Relaxed structures: Al2SnSe

In Al2SnSe, every Se atom was replaced by S or Te. Each began in the structure of Al2SnSe, and the atoms and the lattice relaxed within its symmetry.

Al2SnSe (I-42d), relaxed in PBEsol (VASP):
{"group": "I-42d", "cell": {"a": 5.955, "c": 12.035}, "sites": [["Al", "8d", 0.2399, 0.75, 0.625], ["Se", "4b", 0, 0, 0.5], ["Sn", "4a", 0, 0, 0]]}

Al2SnSe (I-42d), relaxed in LAK (VASP):
{"group": "I-42d", "cell": {"a": 6.046, "c": 12.254}, "sites": [["Al", "8d", 0.2384, 0.75, 0.625], ["Se", "4b", 0, 0, 0.5], ["Sn", "4a", 0, 0, 0]]}

Al2SnSe (I-42d), relaxed in TM (VASP):
{"group": "I-42d", "cell": {"a": 5.927, "c": 11.98}, "sites": [["Al", "8d", 0.2381, 0.75, 0.625], ["Se", "4b", 0, 0, 0.5], ["Sn", "4a", 0, 0, 0]]}

Al2SnSe (I-42d), relaxed in WC (SIESTA):
{"group": "I-42d", "cell": {"a": 5.989, "c": 12.124}, "sites": [["Al", "8d", 0.2412, 0.75, 0.625], ["Se", "4b", 0, 0, 0.5], ["Sn", "4a", 0, 0, 0]]}

Al2SnS (I-42d), relaxed in PBEsol (VASP):
{"group": "I-42d", "cell": {"a": 5.785, "c": 11.725}, "sites": [["Al", "8d", 0.2209, 0.75, 0.625], ["S", "4b", 0, 0, 0.5], ["Sn", "4a", 0, 0, 0]]}

Al2SnS (I-42d), relaxed in LAK (VASP):
{"group": "I-42d", "cell": {"a": 5.879, "c": 11.922}, "sites": [["Al", "8d", 0.2206, 0.75, 0.625], ["S", "4b", 0, 0, 0.5], ["Sn", "4a", 0, 0, 0]]}

Al2SnS (I-42d), relaxed in TM (VASP):
{"group": "I-42d", "cell": {"a": 5.765, "c": 11.689}, "sites": [["Al", "8d", 0.219, 0.75, 0.625], ["S", "4b", 0, 0, 0.5], ["Sn", "4a", 0, 0, 0]]}

Al2SnS (I-42d), relaxed in HSE06 (VASP):
{"group": "I-42d", "cell": {"a": 5.798, "c": 11.767}, "sites": [["Al", "8d", 0.2224, 0.75, 0.625], ["S", "4b", 0, 0, 0.5], ["Sn", "4a", 0, 0, 0]]}

Al2SnS (I-42d), relaxed in WC (SIESTA):
{"group": "I-42d", "cell": {"a": 5.816, "c": 11.819}, "sites": [["Al", "8d", 0.2218, 0.75, 0.625], ["S", "4b", 0, 0, 0.5], ["Sn", "4a", 0, 0, 0]]}

Al2SnTe (I-42d), relaxed in r2SCAN (VASP):
{"group": "I-42d", "cell": {"a": 6.22, "c": 12.53}, "sites": [["Al", "8d", 0.2332, 0.75, 0.125], ["Sn", "4a", 0, 0, 0], ["Te", "4b", 0, 0, 0.5]]}

Al2SnTe (I-42d), relaxed in LAK (VASP):
{"group": "I-42d", "cell": {"a": 6.31, "c": 12.73}, "sites": [["Al", "8d", 0.2365, 0.75, 0.125], ["Sn", "4a", 0, 0, 0], ["Te", "4b", 0, 0, 0.5]]}

Al2SnTe (I-42d), relaxed in TM (VASP):
{"group": "I-42d", "cell": {"a": 6.176, "c": 12.43}, "sites": [["Al", "8d", 0.2356, 0.75, 0.125], ["Sn", "4a", 0, 0, 0], ["Te", "4b", 0, 0, 0.5]]}

Al2SnTe (I-42d), relaxed in WC (SIESTA):
{"group": "I-42d", "cell": {"a": 6.23, "c": 12.544}, "sites": [["Al", "8d", 0.2342, 0.75, 0.125], ["Sn", "4a", 0, 0, 0], ["Te", "4b", 0, 0, 0.5]]}

Al2SnTe (I-42d), held on the lattice of Al2SnSe, relaxed in r2SCAN (VASP):
{"group": "I-42d", "cell": {"a": 5.963, "c": 12.078}, "sites": [["Al", "8d", 0.2361, 0.75, 0.125], ["Sn", "4a", 0, 0, 0], ["Te", "4b", 0, 0, 0.5]]}

Al2SnTe (I-42d), held on the lattice of Al2SnSe, relaxed in PBEsol (VASP):
{"group": "I-42d", "cell": {"a": 5.955, "c": 12.035}, "sites": [["Al", "8d", 0.2365, 0.75, 0.125], ["Sn", "4a", 0, 0, 0], ["Te", "4b", 0, 0, 0.5]]}

Al2SnTe (I-42d), held on the lattice of Al2SnSe, relaxed in LAK (VASP):
{"group": "I-42d", "cell": {"a": 6.045, "c": 12.254}, "sites": [["Al", "8d", 0.2391, 0.75, 0.125], ["Sn", "4a", 0, 0, 0], ["Te", "4b", 0, 0, 0.5]]}

Al2SnTe (I-42d), held on the lattice of Al2SnSe, relaxed in TM (VASP):
{"group": "I-42d", "cell": {"a": 5.927, "c": 11.98}, "sites": [["Al", "8d", 0.2381, 0.75, 0.125], ["Sn", "4a", 0, 0, 0], ["Te", "4b", 0, 0, 0.5]]}

Al2SnTe (I-42d), held on the lattice of Al2SnSe, relaxed in HSE06 (VASP):
{"group": "I-42d", "cell": {"a": 5.965, "c": 12.075}, "sites": [["Al", "8d", 0.2368, 0.75, 0.125], ["Sn", "4a", 0, 0, 0], ["Te", "4b", 0, 0, 0.5]]}

Al2SnTe (I-42d), held on the lattice of Al2SnSe, relaxed in WC (SIESTA):
{"group": "I-42d", "cell": {"a": 5.989, "c": 12.125}, "sites": [["Al", "8d", 0.2368, 0.75, 0.125], ["Sn", "4a", 0, 0, 0], ["Te", "4b", 0, 0, 0.5]]}
